Computed properties of CaSc2Rh3 (P4/mmm)

CaSc2Rh3 was built from CaSc2Pt3 (P4/mmm) by replacing Pt by Rh.

How was it computed?
We optimised the atoms and lattice with plane-wave r2SCAN, keeping the symmetry. For comparison we relaxed it with the hybrid HSE06, PBEsol and the machine-learned potential PET-OMat-S.

Computing times, on virtual CPUs of a shared AMD EPYC server
Method | k-points | One run
r2SCAN | 11×11×4 | 37 s on 1 CPU
PBEsol | 11×11×4 | 28 s on 1 CPU
r2SCAN (second run) | 11×11×4 | 22 s on 1 CPU
HSE06 | 9×9×3 | 41 s on 4 CPUs
HSE12s | 9×9×3 | 42 s on 4 CPUs
PET-OMat-S | n/a | under 1 s on 1 CPU
One run is the wall time to compute the 6-atom cell from scratch, at fixed geometry with those k-points, plus any analysis of its bands, orbitals and charges, which differs between methods.

HSE06 tends to make a metal's bands too wide and its moments too large, so a GGA is often nearer to measurement. The density of states is a broadened average over interpolated bands, and can be 20% or more from the value at the Fermi level itself.

Where are the atoms?
The crystal is tetragonal, P4/mmm (No. 123), with a = 3.244 Å, c = 9.994 Å. Its sites are Ca 1a (0, 0, 0); Sc 2g (0, 0, 0.338); Rh 1d (1/2, 1/2, 1/2), 2h (1/2, 1/2, 0.193).

What does the calculation predict?
Property | Method and value
Formation energy (eV/atom) | r2SCAN gives −0.858, HSE06 gives −0.992, PBEsol gives −0.773, PET-OMat-S gives −0.785
Volume per atom (Å³) | r2SCAN gives 17.53, HSE06 gives 17.55, PBEsol gives 17.11, PET-OMat-S gives 17.92
Bulk modulus (GPa) | HSE06 gives 112, PBEsol gives 116, PET-OMat-S gives 101
Density of states at E_F (states/eV per atom) | r2SCAN gives 0.35, HSE06 gives 0.29, PBEsol gives 0.36
Shear modulus (GPa) | HSE06 gives 55, PBEsol gives 49, PET-OMat-S gives 46
Debye temperature from elasticity (K) | HSE06 gives 359, PBEsol gives 341, PET-OMat-S gives 332
Highest phonon at Γ (cm⁻¹) | r2SCAN gives 301, PBEsol gives 301, PET-OMat-S gives 282

It has no band gap in r2SCAN. It has none in HSE06 or HSE12s either.

What is known of its stability?
At 0 K, r2SCAN finds no imaginary vibration at the zone centre.